Relaxed structures from a DFT study of interstitial W in Ta3N5 (Cmcm)

They can include metastable forms and reference structures, such as a clean host or a free molecule. Learned potentials proposed many of the starting structures, and made any amorphous part.

A periodic cell (N100Ta60W, charge +6), relaxed in r2SCAN:
161
Lattice="5.8084 -5.1308 10.2984 5.8084 -5.1308 -10.2984 13.553 5.1308 0" pbc="T T T"
Ta 15.46 -1.359 -9.653
N 13.542 -1.972 -9.542
N 6.155 -4.647 -8.978
N 9.331 -4.648 -8.978
W 7.746 -5.302 -7.708
Ta 13.565 -3.117 -7.724
Ta 9.702 -2.989 -7.727
N 11.623 -2.429 -7.724
N 15.471 -2.423 -7.723
N 9.321 -4.65 -6.471
N 6.165 -4.65 -6.469
N 13.574 -4.647 -6.378
N 15.464 0.497 -6.378
N 7.751 -6.725 -6.324
N 9.676 -2.001 -5.895
N 13.54 -1.972 -5.905
N 17.404 -1.922 -5.943
Ta 11.631 -1.358 -5.758
Ta 15.457 -1.359 -5.793
Ta 9.778 -6.55 -5.733
Ta 7.739 -1.351 -5.736
Ta 19.27 -1.426 -5.734
Ta 13.549 -3.769 -4.539
Ta 17.433 -3.785 -4.524
Ta 5.817 -3.717 -4.48
Ta 9.664 -3.711 -4.47
N 19.43 -3.093 -4.491
Ta 15.486 1.364 -4.545
N 3.869 -3.157 -4.387
N 11.608 -3.17 -4.407
N 15.508 -3.18 -4.423
N 7.732 -3.14 -4.361
N 13.554 2 -4.37
N 9.802 -5.593 -3.97
N 19.24 -0.462 -3.978
N 13.575 -5.617 -3.932
N 7.747 -0.47 -3.912
N 11.613 -0.479 -3.925
N 15.472 -0.489 -3.942
N 11.595 -7.857 -2.565
Ta 9.673 -7.105 -2.555
Ta 13.554 -7.131 -2.595
N 5.786 -2.727 -2.584
N 9.675 -2.722 -2.602
N 13.562 -2.705 -2.596
N 17.456 -2.718 -2.611
N 21.3 -2.674 -2.58
Ta 15.503 -2.05 -2.643
Ta 3.863 -1.975 -2.592
Ta 7.744 -2 -2.553
Ta 11.645 -2.016 -2.587
Ta 19.353 -1.98 -2.568
N 15.491 2.454 -2.569
Ta 13.544 3.149 -2.578
N 11.648 2.413 -2.538
N 15.509 -0.509 -1.292
N 19.335 -0.459 -1.254
N 9.655 -5.608 -1.239
N 13.556 -5.6 -1.236
N 17.422 -5.61 -1.223
N 21.282 -5.62 -1.207
N 3.989 -0.464 -1.178
N 7.766 -0.486 -1.216
N 11.675 -0.479 -1.24
N 9.677 -8.287 -0.761
N 13.541 -8.27 -0.786
N 7.739 -3.163 -0.758
N 11.622 -3.152 -0.778
N 15.501 -3.109 -0.767
N 19.363 -3.131 -0.778
Ta 15.502 1.276 -0.766
Ta 11.626 -8.848 -0.664
N 3.825 -3.086 -0.665
N 9.701 1.951 -0.725
N 13.623 2.038 -0.657
Ta 5.824 -3.76 -0.618
Ta 9.686 -3.751 -0.605
Ta 17.434 -3.758 -0.621
Ta 21.294 -3.767 -0.605
Ta 13.557 -3.748 -0.629
Ta 11.627 1.348 -0.623
Ta 7.741 1.363 -0.609
Ta 9.646 -6.499 0.61
Ta 13.548 -6.479 0.588
Ta 17.442 -6.487 0.61
Ta 3.966 -1.414 0.588
Ta 7.79 -1.361 0.641
Ta 11.635 -1.383 0.614
Ta 15.496 -1.412 0.608
Ta 19.354 -1.376 0.613
Ta 13.466 3.71 0.588
N 11.603 -7.126 0.747
N 15.485 -7.125 0.746
N 9.707 -1.99 0.751
N 13.568 -1.976 0.755
N 17.427 -1.968 0.755
N 21.284 -1.969 0.756
N 5.841 -1.924 0.788
N 11.599 3.209 0.795
N 15.499 0.531 1.116
N 9.688 -4.655 1.216
N 5.838 -4.643 1.198
N 13.559 -4.646 1.219
N 17.425 -4.639 1.22
N 21.272 -4.634 1.228
N 1.942 -1.589 1.188
N 7.766 0.484 1.23
N 11.598 0.476 1.207
Ta 11.589 -8.123 2.571
N 9.657 -7.557 2.574
N 13.545 -7.526 2.574
Ta 5.84 -3.166 2.575
Ta 9.695 -3.126 2.575
Ta 13.552 -3.119 2.575
Ta 17.425 -3.114 2.575
Ta 21.27 -3.104 2.575
N 3.916 -2.573 2.577
N 7.783 -2.424 2.575
N 11.635 -2.422 2.575
N 15.495 -2.375 2.575
N 19.35 -2.398 2.575
Ta 15.493 1.825 2.573
Ta 11.601 1.954 2.575
N 13.528 2.543 2.578
N 9.691 -4.656 3.934
N 13.56 -4.648 3.931
N 17.423 -4.639 3.929
N 11.597 0.476 3.943
N 5.839 -4.643 3.953
N 15.5 0.531 4.034
N 11.603 -7.131 4.402
N 9.707 -1.992 4.399
N 13.568 -1.977 4.395
N 17.427 -1.968 4.395
N 21.285 -1.969 4.394
N 5.843 -1.923 4.363
Ta 9.647 -6.5 4.54
Ta 7.791 -1.361 4.51
Ta 11.634 -1.383 4.537
Ta 15.496 -1.412 4.542
Ta 19.354 -1.376 4.537
Ta 5.826 -3.761 5.771
Ta 9.688 -3.752 5.757
Ta 17.434 -3.758 5.77
Ta 13.558 -3.749 5.778
N 3.827 -3.086 5.816
N 7.74 -3.164 5.908
N 11.624 -3.153 5.928
N 15.502 -3.109 5.918
Ta 15.502 1.277 5.914
N 9.655 -5.609 6.389
N 11.674 -0.48 6.391
N 15.507 -0.508 6.442
N 19.336 -0.46 6.405
N 13.562 -2.707 7.747
Ta 11.643 -2.018 7.739
N 9.675 -2.722 7.75
Ta 15.502 -2.051 7.793
N 19.244 -0.462 9.128
Ta 9.663 -3.715 9.626
N 11.607 -3.171 9.558

A periodic cell (N100Ta60W, charge +3, atomic moments summing to 0.9 μB), relaxed in r2SCAN:
161
Lattice="5.8084 -5.1308 10.2984 5.8084 -5.1308 -10.2984 13.553 5.1308 0" pbc="T T T"
Ta 15.492 -1.356 -9.671
N 13.559 -1.95 -9.538
N 5.829 -4.636 -9.073
Ta 9.679 -3.075 -7.724
Ta 13.557 -3.089 -7.724
N 11.622 -2.369 -7.724
N 15.493 -2.401 -7.724
N 5.829 -4.636 -6.374
N 9.682 -4.594 -6.361
N 13.539 -4.624 -6.375
N 15.503 0.504 -6.363
N 21.307 -1.985 -5.89
N 9.689 -1.927 -5.904
N 13.558 -1.95 -5.909
N 17.431 -1.947 -5.916
Ta 11.623 -1.355 -5.776
Ta 15.491 -1.356 -5.776
Ta 19.356 -1.359 -5.78
Ta 7.753 -1.347 -5.764
Ta 9.679 -6.436 -5.736
Ta 5.818 -3.745 -4.544
Ta 9.683 -3.715 -4.517
Ta 13.551 -3.738 -4.533
Ta 17.427 -3.745 -4.537
Ta 15.509 1.382 -4.537
N 3.878 -3.143 -4.385
N 7.745 -3.127 -4.374
N 11.623 -3.097 -4.382
N 15.489 -3.131 -4.386
N 19.371 -3.148 -4.403
N 9.686 -5.56 -3.895
N 13.535 -5.593 -3.934
N 7.768 -0.455 -3.91
N 11.635 -0.453 -3.887
N 15.495 -0.457 -3.916
N 19.353 -0.469 -3.929
N 11.614 -7.836 -2.6
Ta 9.686 -7.115 -2.561
Ta 13.568 -7.12 -2.588
N 9.682 -2.664 -2.555
N 13.566 -2.691 -2.559
N 17.432 -2.652 -2.583
N 21.297 -2.715 -2.594
Ta 3.878 -1.985 -2.588
Ta 7.759 -1.989 -2.56
Ta 15.489 -1.986 -2.592
Ta 19.357 -1.984 -2.602
N 15.488 2.416 -2.555
N 11.624 2.479 -2.566
N 5.806 -2.705 -2.549
Ta 11.628 -2.006 -2.537
Ta 13.549 3.147 -2.547
N 17.443 -5.584 -1.262
N 3.878 -0.429 -1.254
N 9.697 -5.593 -1.218
N 13.576 -5.585 -1.239
N 21.304 -5.588 -1.233
N 7.726 -0.463 -1.215
N 11.606 -0.462 -1.216
N 19.473 -0.451 -1.223
N 15.381 -0.448 -1.213
N 9.686 -8.274 -0.763
N 13.554 -8.258 -0.774
N 3.873 -3.12 -0.783
N 9.681 2 -0.763
Ta 17.439 -3.798 -0.658
Ta 5.797 -3.717 -0.668
N 7.734 -3.151 -0.74
N 11.621 -3.144 -0.744
N 15.522 -3.097 -0.714
N 19.352 -3.097 -0.726
Ta 15.51 1.415 -0.666
N 13.562 1.983 -0.745
Ta 11.626 -8.876 -0.605
Ta 9.675 -3.743 -0.61
Ta 13.551 -3.748 -0.624
Ta 21.317 -3.749 -0.612
Ta 7.742 1.393 -0.616
Ta 11.618 1.386 -0.612
Ta 9.709 -6.475 0.631
Ta 13.563 -6.478 0.616
Ta 17.433 -6.485 0.628
Ta 15.438 -1.387 0.564
Ta 19.416 -1.383 0.562
Ta 3.872 -1.306 0.587
Ta 7.739 -1.349 0.63
Ta 11.593 -1.344 0.638
Ta 13.548 3.772 0.632
N 5.792 -1.979 0.742
N 15.499 3.146 0.741
N 11.633 -7.096 0.756
N 15.499 -7.058 0.755
N 9.662 -1.947 0.764
N 13.534 -1.922 0.777
N 21.326 -1.934 0.773
N 11.623 3.184 0.767
N 17.433 -1.75 0.92
N 9.685 -4.625 1.228
N 13.534 -4.624 1.213
N 17.44 -4.6 1.176
N 21.313 -4.627 1.214
N 3.874 0.536 1.213
N 7.731 0.507 1.227
N 11.609 0.51 1.227
N 5.496 -4.652 1.286
N 15.825 0.478 1.291
Ta 11.631 -8.226 2.575
N 9.709 -7.534 2.575
N 13.564 -7.521 2.575
Ta 9.658 -3.092 2.575
Ta 13.537 -3.111 2.575
Ta 17.424 -3.107 2.575
Ta 21.312 -3.107 2.575
Ta 5.716 -3.004 2.575
N 15.462 -2.496 2.576
N 19.398 -2.48 2.575
N 7.708 -2.429 2.575
N 11.593 -2.398 2.575
N 3.868 -2.128 2.575
W 17.435 -0.202 2.575
Ta 11.627 2.04 2.575
Ta 15.575 2.127 2.575
N 13.582 2.698 2.575
N 5.498 -4.653 3.864
N 9.684 -4.625 3.921
N 13.534 -4.624 3.936
N 11.611 0.51 3.922
N 15.827 0.478 3.859
N 17.439 -4.6 3.974
N 17.433 -1.75 4.23
N 11.633 -7.096 4.394
N 5.792 -1.98 4.408
N 9.662 -1.947 4.386
N 13.534 -1.922 4.372
N 21.326 -1.934 4.377
Ta 9.708 -6.475 4.519
Ta 7.739 -1.348 4.52
Ta 11.593 -1.344 4.512
Ta 15.438 -1.387 4.586
Ta 19.416 -1.383 4.588
Ta 17.439 -3.797 5.807
Ta 5.798 -3.717 5.818
Ta 9.675 -3.743 5.759
Ta 13.551 -3.749 5.773
Ta 15.51 1.414 5.816
N 7.735 -3.15 5.89
N 3.873 -3.12 5.932
N 11.621 -3.144 5.893
N 15.523 -3.097 5.864
N 19.352 -3.098 5.877
N 9.697 -5.593 6.367
N 11.605 -0.462 6.365
N 19.474 -0.451 6.373
N 15.381 -0.448 6.363
N 9.682 -2.664 7.705
N 13.566 -2.692 7.708
Ta 11.628 -2.007 7.687
Ta 15.489 -1.986 7.742
N 19.353 -0.469 9.079
N 11.623 -3.097 9.532
Ta 9.683 -3.715 9.667

A periodic cell (N100Ta60W, charge +5, atomic moments summing to 0.9 μB), relaxed in r2SCAN:
161
Lattice="5.8084 -5.1308 10.2984 5.8084 -5.1308 -10.2984 13.553 5.1308 0" pbc="T T T"
Ta 15.461 -1.354 -9.659
N 13.537 -1.962 -9.536
N 6.186 -4.66 -8.988
N 9.306 -4.66 -8.991
W 7.748 -5.362 -7.72
Ta 13.55 -3.109 -7.724
Ta 9.652 -3.007 -7.724
N 11.596 -2.446 -7.723
N 15.474 -2.422 -7.723
N 6.189 -4.662 -6.46
N 9.303 -4.662 -6.459
N 13.567 -4.638 -6.378
N 15.472 0.5 -6.377
N 7.751 -6.825 -6.181
N 5.807 -2.006 -5.891
N 9.67 -2.004 -5.89
N 13.536 -1.962 -5.912
N 17.404 -1.925 -5.934
Ta 11.621 -1.358 -5.765
Ta 15.46 -1.354 -5.787
Ta 9.757 -6.544 -5.704
Ta 19.291 -1.417 -5.706
Ta 7.741 -1.338 -5.745
Ta 13.549 -3.759 -4.539
Ta 17.424 -3.771 -4.525
Ta 5.826 -3.719 -4.478
Ta 9.664 -3.715 -4.472
N 19.411 -3.092 -4.46
Ta 15.488 1.371 -4.542
N 3.874 -3.157 -4.395
N 11.61 -3.164 -4.407
N 15.501 -3.165 -4.413
N 7.739 -3.129 -4.362
N 13.554 1.996 -4.379
N 19.229 -0.456 -3.952
N 9.818 -5.587 -3.944
N 13.572 -5.609 -3.932
N 7.749 -0.456 -3.904
N 11.608 -0.476 -3.929
N 15.474 -0.48 -3.938
N 11.606 -7.856 -2.562
Ta 13.558 -7.125 -2.59
N 5.797 -2.725 -2.587
N 9.677 -2.718 -2.598
N 13.559 -2.69 -2.596
N 17.447 -2.71 -2.599
N 21.302 -2.668 -2.575
Ta 3.867 -1.978 -2.605
Ta 7.748 -1.994 -2.558
Ta 11.641 -2.009 -2.585
Ta 15.502 -2.033 -2.625
Ta 19.355 -1.984 -2.553
N 15.493 2.463 -2.573
Ta 13.546 3.146 -2.595
Ta 9.676 -7.109 -2.543
N 11.639 2.421 -2.55
N 15.508 -0.485 -1.278
N 9.665 -5.606 -1.226
N 13.558 -5.586 -1.245
N 17.416 -5.607 -1.22
N 21.284 -5.611 -1.211
N 4.007 -0.456 -1.205
N 7.764 -0.478 -1.217
N 11.652 -0.471 -1.238
N 19.358 -0.461 -1.239
N 9.682 -8.288 -0.753
N 13.548 -8.26 -0.787
N 7.744 -3.157 -0.757
N 11.62 -3.144 -0.774
N 15.498 -3.11 -0.767
N 19.362 -3.135 -0.769
Ta 11.635 -8.849 -0.668
N 3.844 -3.088 -0.697
Ta 15.5 1.3 -0.712
N 9.693 1.965 -0.735
N 13.603 2.039 -0.688
Ta 5.83 -3.758 -0.613
Ta 9.689 -3.751 -0.603
Ta 17.429 -3.753 -0.619
Ta 21.295 -3.76 -0.607
Ta 13.555 -3.741 -0.63
Ta 7.739 1.372 -0.61
Ta 11.616 1.36 -0.623
Ta 9.663 -6.498 0.621
Ta 13.55 -6.467 0.596
Ta 17.43 -6.488 0.617
Ta 3.948 -1.412 0.557
Ta 7.784 -1.353 0.634
Ta 11.631 -1.368 0.617
Ta 15.495 -1.395 0.615
Ta 19.36 -1.368 0.624
Ta 13.484 3.715 0.558
N 11.616 -7.134 0.743
N 15.479 -7.132 0.742
N 9.701 -1.98 0.757
N 13.563 -1.956 0.754
N 17.43 -1.965 0.757
N 21.297 -1.96 0.763
N 5.839 -1.932 0.781
N 11.597 3.206 0.786
N 1.942 -1.693 1.036
N 15.501 0.517 1.147
N 9.698 -4.65 1.222
N 5.821 -4.636 1.21
N 13.558 -4.626 1.216
N 17.414 -4.638 1.224
N 21.279 -4.63 1.228
N 7.758 0.492 1.229
N 11.609 0.492 1.213
Ta 11.643 -8.14 2.574
N 9.689 -7.572 2.575
N 13.548 -7.37 2.575
Ta 5.832 -3.128 2.575
Ta 9.696 -3.115 2.575
Ta 13.55 -3.103 2.575
Ta 17.427 -3.108 2.575
Ta 21.286 -3.101 2.575
N 3.898 -2.488 2.575
N 7.771 -2.424 2.575
N 11.631 -2.413 2.575
N 15.494 -2.381 2.575
N 19.357 -2.406 2.575
Ta 15.491 1.898 2.574
Ta 11.601 1.995 2.575
N 13.541 2.626 2.576
N 9.7 -4.651 3.928
N 5.822 -4.635 3.939
N 13.559 -4.626 3.934
N 17.413 -4.638 3.926
N 11.609 0.491 3.938
N 15.503 0.516 4.003
N 9.7 -1.981 4.393
N 13.563 -1.956 4.395
N 17.43 -1.966 4.393
N 21.297 -1.959 4.386
N 5.84 -1.931 4.369
Ta 9.663 -6.498 4.529
Ta 7.783 -1.353 4.516
Ta 11.63 -1.368 4.533
Ta 15.495 -1.395 4.536
Ta 19.36 -1.368 4.526
Ta 5.831 -3.758 5.763
Ta 9.69 -3.751 5.753
Ta 17.43 -3.753 5.768
Ta 13.556 -3.742 5.78
N 3.844 -3.088 5.847
N 7.744 -3.157 5.907
N 11.621 -3.144 5.924
N 15.498 -3.11 5.918
Ta 15.5 1.3 5.861
N 9.664 -5.606 6.376
N 11.651 -0.471 6.388
N 15.506 -0.484 6.428
N 19.356 -0.461 6.389
N 9.677 -2.718 7.747
N 13.559 -2.69 7.746
Ta 11.639 -2.009 7.736
Ta 15.501 -2.034 7.776
N 19.231 -0.455 9.101
Ta 9.663 -3.716 9.625
N 11.608 -3.165 9.557

A periodic cell (N50Ta30W, charge +6), relaxed in HSE06:
81
Lattice="0 -10.2616 0 0 0 10.2984 -9.6807 -5.1308 0" pbc="T T T"
Ta -7.747 -11.684 0.602
Ta -3.876 -11.655 0.601
Ta -5.73 -6.583 0.585
Ta -1.941 -6.523 0.61
Ta -0.088 -1.454 0.582
N -5.82 -12.299 0.744
N -0.002 -7.173 0.743
N -3.862 -7.095 0.775
N -1.957 -1.954 0.78
N -7.745 -9.757 1.108
N -3.858 -9.799 1.188
N -7.749 -6.759 1.193
N -1.96 -4.665 1.185
N -9.311 -14.941 1.317
N -6.181 -4.68 1.309
Ta -5.793 -13.301 2.566
N -7.755 -12.615 2.57
Ta -7.767 -8.465 2.568
Ta -3.881 -8.328 2.569
Ta -0.037 -8.166 2.565
N -5.782 -7.708 2.572
N -1.933 -7.561 2.569
W -7.756 -5.355 2.591
Ta -1.954 -3.197 2.57
N -0.036 -2.597 2.575
N -3.892 -2.467 2.569
N -9.305 -14.947 3.821
N -6.191 -4.689 3.817
N -7.729 -9.759 4.033
N -3.855 -9.799 3.955
N -7.751 -6.768 3.968
N -1.952 -4.666 3.959
N -5.821 -12.311 4.397
N -0.001 -7.182 4.394
N -3.858 -7.094 4.364
N -1.963 -1.958 4.363
Ta -7.749 -11.689 4.54
Ta -3.88 -11.655 4.54
Ta -1.94 -6.524 4.535
Ta -5.726 -6.589 4.559
Ta -0.096 -1.46 4.561
Ta -3.883 -8.932 5.772
Ta -0.003 -8.874 5.801
N -9.625 -8.231 5.825
N -5.867 -8.23 5.835
Ta -1.935 -3.804 5.78
Ta -5.812 -3.742 5.807
N -7.746 -13.381 5.905
Ta -7.751 -9.001 5.889
N -1.947 -8.31 5.902
N -3.864 -3.183 5.903
N -5.715 -5.612 6.321
N -0.1 -0.482 6.322
N -7.771 -10.79 6.416
N -3.935 -10.767 6.375
N -1.89 -5.636 6.379
N -5.805 -13.07 7.718
Ta -7.742 -12.348 7.721
N -0.004 -7.944 7.721
N -7.747 -7.816 7.72
N -3.913 -7.837 7.721
Ta -1.968 -7.167 7.721
Ta -5.793 -7.087 7.719
N -1.893 -2.704 7.721
Ta -3.835 -2.035 7.724
Ta -0.005 -1.952 7.721
N -7.75 -10.791 9.025
N -3.925 -10.764 9.062
N -5.709 -5.611 9.115
N -1.888 -5.634 9.061
N -0.096 -0.482 9.118
N -7.745 -13.384 9.534
Ta -7.748 -8.998 9.54
N -1.949 -8.311 9.544
N -3.863 -3.179 9.541
Ta -0.004 -8.874 9.646
N -9.624 -8.23 9.615
N -5.871 -8.228 9.608
Ta -5.816 -3.748 9.647
Ta -3.883 -8.927 9.669
Ta -1.935 -3.802 9.661

A periodic cell (N50Ta30W, charge +5, net moment 1 μB), relaxed in HSE06:
81
Lattice="0 -10.2616 0 0 0 10.2984 -9.6807 -5.1308 0" pbc="T T T"
Ta -7.747 -11.661 0.607
Ta -3.883 -11.66 0.609
Ta -5.744 -6.588 0.563
Ta -1.933 -6.528 0.617
Ta -0.074 -1.455 0.562
N -9.676 -12.311 0.742
N -5.826 -12.308 0.742
N -3.855 -7.107 0.777
N -1.964 -1.969 0.781
N -7.75 -6.856 1.045
N -7.745 -9.76 1.137
N -3.873 -9.803 1.197
N -1.946 -4.669 1.196
N -9.297 -14.955 1.307
N -6.201 -4.693 1.3
Ta -9.674 -13.311 2.568
Ta -5.834 -13.315 2.57
N -7.755 -12.51 2.571
Ta -7.767 -8.386 2.57
Ta -3.877 -8.303 2.569
N -5.793 -7.636 2.571
N -1.918 -7.587 2.568
W -7.751 -5.387 2.578
Ta -1.96 -3.173 2.571
N -3.908 -2.491 2.57
N -0.026 -2.525 2.574
N -9.298 -14.959 3.831
N -6.2 -4.7 3.831
N -3.871 -9.803 3.945
N -7.733 -9.762 4.008
N -1.936 -4.67 3.95
N -7.751 -6.86 4.107
N -9.677 -12.317 4.396
N -5.826 -12.315 4.4
N -3.854 -7.106 4.36
N -1.968 -1.97 4.362
Ta -7.749 -11.666 4.536
Ta -3.884 -11.658 4.535
Ta -1.934 -6.53 4.529
Ta -5.743 -6.589 4.579
Ta -0.078 -1.456 4.579
Ta -9.674 -14.009 5.803
Ta -7.75 -8.97 5.845
Ta -3.87 -8.935 5.768
Ta -1.946 -3.806 5.773
Ta -5.822 -3.746 5.804
N -7.747 -13.379 5.919
N -1.939 -8.316 5.899
N -9.646 -8.239 5.851
N -5.845 -8.239 5.856
N -3.873 -3.188 5.901
N -5.698 -5.609 6.335
N -0.114 -0.48 6.336
N -7.765 -10.756 6.412
N -3.919 -10.773 6.37
N -1.906 -5.642 6.373
N -5.809 -13.056 7.718
Ta -7.739 -12.32 7.719
N -3.897 -7.85 7.721
N -0.001 -7.93 7.721
N -7.746 -7.794 7.722
Ta -1.966 -7.168 7.721
Ta -5.789 -7.101 7.719
N -1.91 -2.716 7.721
Ta -3.836 -2.039 7.724
Ta -0.007 -1.97 7.721
N -7.751 -10.758 9.031
N -3.912 -10.771 9.068
N -5.695 -5.609 9.103
N -1.9 -5.641 9.066
N -0.112 -0.479 9.105
N -7.746 -13.381 9.52
N -1.94 -8.316 9.546
N -3.873 -3.186 9.543
Ta -9.676 -14.007 9.64
Ta -7.749 -8.971 9.587
N -9.646 -8.239 9.591
N -5.849 -8.238 9.587
Ta -5.826 -3.75 9.644
Ta -3.871 -8.931 9.673
Ta -1.948 -3.806 9.668

A periodic cell (N50Ta30W, charge +4, net moment 2 μB), relaxed in HSE06:
81
Lattice="0 -10.2616 0 0 0 10.2984 -9.6807 -5.1308 0" pbc="T T T"
Ta -7.757 -11.673 0.605
Ta -3.879 -11.671 0.606
Ta -5.773 -6.572 0.594
Ta -1.958 -6.539 0.615
Ta -0.062 -1.442 0.594
N -5.832 -12.302 0.742
N -0.013 -7.174 0.743
N -3.878 -7.127 0.771
N -1.963 -1.982 0.78
N -7.759 -6.876 1.044
N -7.755 -9.775 1.135
N -3.87 -9.819 1.197
N -1.974 -4.684 1.194
N -9.364 -14.945 1.295
N -6.159 -4.684 1.288
Ta -5.831 -13.307 2.57
N -7.768 -12.536 2.572
Ta -7.776 -8.389 2.568
Ta -3.9 -8.323 2.57
Ta -0.025 -8.169 2.571
N -5.793 -7.718 2.571
N -1.938 -7.572 2.57
W -7.766 -5.341 2.578
Ta -1.962 -3.187 2.57
N -0.046 -2.608 2.572
N -3.914 -2.48 2.569
N -9.359 -14.947 3.848
N -6.156 -4.689 3.849
N -3.862 -9.82 3.947
N -7.742 -9.777 4.006
N -1.97 -4.684 3.95
N -7.76 -6.884 4.111
N -5.833 -12.305 4.399
N -0.013 -7.176 4.396
N -3.877 -7.127 4.368
N -1.966 -1.986 4.362
Ta -7.759 -11.673 4.541
Ta -3.881 -11.672 4.536
Ta -5.775 -6.576 4.547
Ta -1.961 -6.539 4.531
Ta -0.064 -1.446 4.547
Ta -7.76 -8.985 5.84
Ta -3.888 -8.938 5.766
Ta -0.011 -8.897 5.795
Ta -5.823 -3.767 5.792
Ta -1.947 -3.811 5.769
N -7.755 -13.397 5.915
N -9.655 -8.254 5.854
N -5.856 -8.255 5.861
N -1.95 -8.325 5.902
N -3.88 -3.2 5.903
N -5.732 -5.628 6.335
N -0.102 -0.498 6.333
N -7.775 -10.772 6.415
N -3.933 -10.781 6.371
N -1.91 -5.647 6.376
N -5.816 -13.064 7.72
Ta -7.747 -12.338 7.721
N -3.902 -7.859 7.722
N -0.01 -7.939 7.721
N -7.754 -7.817 7.721
Ta -1.968 -7.176 7.721
Ta -5.801 -7.122 7.718
N -1.921 -2.722 7.721
Ta -3.848 -2.047 7.722
Ta -0.011 -1.99 7.721
N -7.758 -10.773 9.03
N -3.923 -10.78 9.066
N -5.729 -5.628 9.102
N -1.907 -5.647 9.065
N -0.092 -0.498 9.106
N -7.756 -13.398 9.526
N -1.95 -8.326 9.542
N -3.88 -3.197 9.542
Ta -7.758 -8.982 9.59
Ta -0.012 -8.895 9.648
N -9.654 -8.254 9.586
N -5.858 -8.252 9.584
Ta -5.826 -3.769 9.648
Ta -3.888 -8.937 9.675
Ta -1.948 -3.809 9.669

A periodic cell (N50Ta30W, charge +3, net moment 1 μB), relaxed in HSE06:
81
Lattice="0 -10.2616 0 0 0 10.2984 -9.6807 -5.1308 0" pbc="T T T"
Ta -7.804 -11.671 0.582
Ta -3.834 -11.668 0.58
Ta -5.816 -6.463 0.605
Ta -1.957 -6.512 0.626
Ta -0.003 -1.382 0.63
N -7.74 -7.141 0.742
N -3.907 -7.13 0.742
N -0.033 -7.082 0.782
N -1.926 -1.972 0.77
N -5.815 -12.022 0.934
N -0.027 -9.782 1.201
N -1.937 -4.654 1.206
N -5.814 -4.584 1.153
N -7.41 -9.796 1.291
N -4.193 -9.798 1.275
N -7.795 -12.785 2.575
W -5.815 -10.471 2.579
Ta -0.046 -8.269 2.571
Ta -3.987 -8.162 2.57
Ta -7.683 -8.148 2.573
N -2.004 -7.6 2.571
N -9.653 -7.55 2.571
N -5.835 -7.246 2.572
Ta -5.839 -3.118 2.572
Ta -1.942 -3.141 2.572
N -3.848 -2.497 2.573
N -7.41 -9.798 3.856
N -4.181 -9.803 3.864
N -0.024 -9.782 3.947
N -1.931 -4.656 3.941
N -5.809 -4.589 3.992
N -5.816 -12.028 4.222
N -7.741 -7.144 4.401
N -3.908 -7.134 4.402
N -0.037 -7.085 4.364
N -1.925 -1.973 4.373
Ta -5.818 -6.468 4.545
Ta -1.96 -6.513 4.52
Ta -0.006 -1.383 4.519
Ta -7.808 -11.676 4.565
Ta -3.835 -11.669 4.565
Ta -7.738 -8.863 5.795
Ta -3.888 -8.867 5.789
Ta -0.019 -8.912 5.768
Ta -5.815 -3.781 5.81
Ta -1.933 -3.778 5.766
N -7.735 -13.357 5.873
N -9.676 -8.294 5.899
N -1.949 -8.299 5.898
N -5.811 -8.229 5.929
N -3.889 -3.105 5.887
N -7.851 -10.722 6.343
N -3.788 -10.723 6.352
N -9.653 -5.619 6.373
N -5.827 -5.571 6.413
N -1.982 -5.623 6.366
N -9.677 -12.958 7.723
N -5.816 -12.881 7.722
Ta -7.756 -12.228 7.723
Ta -3.855 -12.236 7.721
N -7.743 -7.893 7.723
N -3.876 -7.884 7.721
Ta -5.8 -7.149 7.721
Ta -1.912 -7.141 7.724
N -1.94 -2.701 7.724
Ta -0.018 -2.01 7.722
N -5.819 -5.574 9.033
N -7.845 -10.721 9.1
N -3.783 -10.723 9.091
N -9.651 -5.618 9.07
N -1.972 -5.621 9.075
N -9.676 -8.294 9.549
N -1.949 -8.297 9.55
N -5.811 -8.227 9.514
N -7.734 -13.355 9.572
Ta -7.739 -8.859 9.648
Ta -5.815 -3.783 9.623
N -3.893 -3.101 9.561
Ta -3.89 -8.868 9.653
Ta -0.02 -8.911 9.675
Ta -1.934 -3.775 9.677
